Crystal record: Mg6Y3ScCo4 (Cm)

Mg6Y3ScCo4 was derived from Mg3Y2Co2 (Cmmm) by replacing 25% of the Y by Sc in an ordered pattern.

How was it computed?
We optimised the atoms and lattice with plane-wave r2SCAN in our DFT code, keeping the symmetry. We then ran the hybrid HSEsol+SOC (our DFT code) on the result. For comparison we relaxed it with the hybrid HSE06 (our DFT code) and PBEsol (our DFT code).

Computing times, on virtual CPUs of a shared AMD EPYC server
Method | k-points | One run
r2SCAN (our DFT code) | 6×6×3 | 2.4 min on 1 CPU
r2SCAN (VASP) | 6×6×3 | not given
PBEsol (our DFT code) | 6×6×3 | 94 s on 1 CPU
r2SCAN+rVV10 (our DFT code) | 6×6×3 | 1.8 min on 1 CPU
HSEsol+SOC (our DFT code) | 6×6×3 | 12 min on 16 CPUs
HSE06 (our DFT code) | 6×6×3 | 2.3 min on 8 CPUs
PBEsol+DMFT (w2dynamics) | 6×6×4 | not given
One run is the wall time to compute the 14-atom cell from scratch, at fixed geometry with those k-points, plus any analysis of its bands, orbitals and charges, which differs between methods. DMFT's k-points and times are for primitive cells, which can have fewer atoms, and one run covers its bands and all the iterations of its loop.

The properties listed below are for a state with no moment on Co. HSE06 tends to make a metal's bands too wide and its moments too large, so a GGA is often nearer to measurement. HSEsol+SOC tends to make a metal's bands too wide and its moments too large, so a GGA is often nearer to measurement. HSEsol is HSE06's screened hybrid on PBEsol in place of PBE. The density of states is a broadened average over interpolated bands, and can be 20% or more from the value at the Fermi level itself.

What does the calculation predict?
Formation energy (eV/atom): r2SCAN gives −0.051, HSE06 gives 0.044, PBEsol gives −0.135
Volume per atom (Å³): r2SCAN gives 20.93, HSE06 gives 20.79, PBEsol gives 20.44
Density of states within 0.4 eV of E_F (states/eV per atom): r2SCAN gives 0.76, HSE06 gives 0.37, PBEsol gives 0.84, HSEsol+SOC gives 0.41

It has no band gap in r2SCAN. It has none in HSEsol+SOC or HSE06 either. Dynamical mean-field theory (PBEsol+DMFT in w2dynamics; U = 7.3 eV and J = 0.88 eV on Co d) describes the paramagnet at 600 K. Such results depend on U and J. The paramagnet is a Fermi liquid. It has a mass enhancement of 1.3 and no large unscreened d moment.

What is known of its stability?
Its r2SCAN energy of mixing from Mg3Y2Co2 and Mg3Sc2Co2 in the Cmmm structure is +10 meV/atom.

Where are the atoms?
The crystal is monoclinic (Cm). Its primitive cell in extended XYZ format, in Å:
14
Lattice="-3.6734 -0.0023 3.8221 3.6734 0.0023 3.8221 1.8431 10.4371 0" pbc="T T T"
Mg 3.656 0.008 3.822
Mg 0.018 0.034 3.822
Mg 0.003 8.751 5.715
Mg 0.003 8.751 1.929
Mg 1.841 1.761 5.744
Mg 1.841 1.761 1.9
Co 0.001 5.789 5.693
Co 0.001 5.789 1.951
Co 1.841 4.541 5.734
Co 1.841 4.541 1.91
Sc 0.008 3.761 3.822
Y 3.674 3.668 3.822
Y 1.844 6.737 3.822
Y -1.841 6.733 3.822